Relaxed structures: In3P2As

Biaxial strain was applied to In3P2As in the (0001) plane. Positive strain is tensile. Indices refer to the conventional cell of the ordered crystal (P3m1). On the cubic axes of the simpler crystal in which P and As aren't told apart, (0001) is of the type {111}. The atoms and the rest of the lattice relaxed, so that the only stress is the imposed one.

In3P2As (P3m1), -0.5% biaxial strain in the (0001) plane, relaxed in r2SCAN (VASP):
{"group": "P3m1", "cell": {"a": 4.201, "c": 10.377}, "sites": [["As", "1a", 0, 0, 0.2486], ["In", "1a", 0, 0, 0.9944], ["In", "1b", "1/3", "2/3", 0.667], ["In", "1c", "2/3", "1/3", 0.34], ["P", "1b", "1/3", "2/3", 0.9137], ["P", "1c", "2/3", "1/3", 0.5862]]}

In3P2As (P3m1), -0.5% biaxial strain in the (0001) plane, relaxed in PBEsol (VASP):
{"group": "P3m1", "cell": {"a": 4.185, "c": 10.336}, "sites": [["As", "1a", 0, 0, 0.2484], ["In", "1a", 0, 0, 0.9941], ["In", "1b", "1/3", "2/3", 0.667], ["In", "1c", "2/3", "1/3", 0.3404], ["P", "1b", "1/3", "2/3", 0.9136], ["P", "1c", "2/3", "1/3", 0.5864]]}

In3P2As (P3m1), -1% biaxial strain in the (0001) plane, relaxed in r2SCAN (VASP):
{"group": "P3m1", "cell": {"a": 4.18, "c": 10.407}, "sites": [["As", "1a", 0, 0, 0.2481], ["In", "1a", 0, 0, 0.9949], ["In", "1b", "1/3", "2/3", 0.6675], ["In", "1c", "2/3", "1/3", 0.3405], ["P", "1b", "1/3", "2/3", 0.9133], ["P", "1c", "2/3", "1/3", 0.5858]]}

In3P2As (P3m1), -1% biaxial strain in the (0001) plane, relaxed in PBEsol (VASP):
{"group": "P3m1", "cell": {"a": 4.164, "c": 10.368}, "sites": [["As", "1a", 0, 0, 0.2479], ["In", "1a", 0, 0, 0.9946], ["In", "1b", "1/3", "2/3", 0.6675], ["In", "1c", "2/3", "1/3", 0.3409], ["P", "1b", "1/3", "2/3", 0.9132], ["P", "1c", "2/3", "1/3", 0.586]]}

In3P2As (P3m1), -1.5% biaxial strain in the (0001) plane, relaxed in r2SCAN (VASP):
{"group": "P3m1", "cell": {"a": 4.159, "c": 10.439}, "sites": [["As", "1a", 0, 0, 0.2476], ["In", "1a", 0, 0, 0.9953], ["In", "1b", "1/3", "2/3", 0.6679], ["In", "1c", "2/3", "1/3", 0.341], ["P", "1b", "1/3", "2/3", 0.9129], ["P", "1c", "2/3", "1/3", 0.5854]]}

In3P2As (P3m1), -1.5% biaxial strain in the (0001) plane, relaxed in PBEsol (VASP):
{"group": "P3m1", "cell": {"a": 4.143, "c": 10.401}, "sites": [["As", "1a", 0, 0, 0.2474], ["In", "1a", 0, 0, 0.995], ["In", "1b", "1/3", "2/3", 0.6679], ["In", "1c", "2/3", "1/3", 0.3414], ["P", "1b", "1/3", "2/3", 0.9127], ["P", "1c", "2/3", "1/3", 0.5856]]}

In3P2As (P3m1), -1.5% biaxial strain in the (0001) plane, other dimensions held, relaxed in r2SCAN (VASP):
{"group": "P3m1", "cell": {"a": 4.159, "c": 10.347}, "sites": [["As", "1a", 0, 0, 0.248], ["In", "1a", 0, 0, 0.9948], ["In", "1b", "1/3", "2/3", 0.6675], ["In", "1c", "2/3", "1/3", 0.3405], ["P", "1b", "1/3", "2/3", 0.9134], ["P", "1c", "2/3", "1/3", 0.5859]]}

In3P2As (P3m1), -1.5% biaxial strain in the (0001) plane, other dimensions held, relaxed in PBEsol (VASP):
{"group": "P3m1", "cell": {"a": 4.143, "c": 10.305}, "sites": [["As", "1a", 0, 0, 0.2478], ["In", "1a", 0, 0, 0.9945], ["In", "1b", "1/3", "2/3", 0.6675], ["In", "1c", "2/3", "1/3", 0.3409], ["P", "1b", "1/3", "2/3", 0.9133], ["P", "1c", "2/3", "1/3", 0.5861]]}
